Relaxed structures: BeF2

Shear strain was applied to BeF2 between [11-20] and [0001]. The strain is the decrease of the right angle between them, in hundredths of a radian. Only the atoms relaxed in the strained cells.

BeF2 (P3121), relaxed in PBE (Quantum ESPRESSO):
{"group": "P3_121", "cell": {"a": 4.864, "c": 5.322}, "sites": [["Be", "3a", 0, 0.4783, "2/3"], ["F", "6c", 0.166, 0.7474, 0.4655]]}

BeF2 (P3121), relaxed in r2SCAN (GPAW):
{"group": "P3_121", "cell": {"a": 4.612, "c": 5.107}, "sites": [["Be", "3a", 0, 0.455, "2/3"], ["F", "6c", 0.116, 0.7089, 0.4346]]}

BeF2 (P3121), +0.75% shear strain between [11-20] and [0001], relaxed in PBE (Quantum ESPRESSO):
9
Lattice="2.4316 0.0091 4.2116 2.4316 0.0091 -4.2116 0.02 5.3204 0" pbc="T T T"
F 2.23 2.482 -2.437
F 3.454 0.703 -1.071
F 1.638 4.271 -0.703
Be 2.538 0.011 -0.008
F 1.647 1.092 0.693
F 3.451 4.618 1.058
Be 1.176 1.777 2.018
Be 3.601 3.56 2.202
F 2.23 2.85 2.46

BeF2 (P3121), +1.5% shear strain between [11-20] and [0001], relaxed in PBE (Quantum ESPRESSO):
9
Lattice="2.4316 0.0182 4.2116 2.4316 0.0182 -4.2116 0.0399 5.3204 0" pbc="T T T"
F 2.24 2.488 -2.426
F 3.465 0.705 -1.077
F 1.643 4.294 -0.71
Be 2.537 0.022 -0.016
F 1.662 1.112 0.69
F 3.458 4.617 1.05
Be 1.19 1.781 2.023
Be 3.607 3.573 2.206
F 2.241 2.855 2.471

BeF2 (P3121), +2.25% shear strain between [11-20] and [0001], relaxed in PBE (Quantum ESPRESSO):
9
Lattice="2.4316 0.0273 4.2116 2.4316 0.0273 -4.2116 0.0599 5.3204 0" pbc="T T T"
F 2.251 2.494 -2.414
F 3.477 0.707 -1.082
F 1.648 4.317 -0.717
Be 2.537 0.032 -0.024
F 1.677 1.132 0.687
F 3.466 4.615 1.042
Be 1.204 1.785 2.028
Be 3.614 3.586 2.209
F 2.252 2.861 2.483

BeF2 (P3121), +2.25% shear strain between [11-20] and [0001], relaxed in r2SCAN (GPAW):
9
Lattice="2.3076 0.0262 3.9968 2.3076 0.0262 -3.9968 0.0568 5.1071 0" pbc="T T T"
F 1.93 2.232 -2.353
F 3.43 0.542 -1.168
F 1.644 3.964 -0.473
Be 2.515 0.028 -0.018
F 1.635 1.226 0.459
F 3.444 4.611 1.154
Be 1.083 1.715 1.827
Be 3.381 3.443 2.185
F 1.933 2.904 2.383
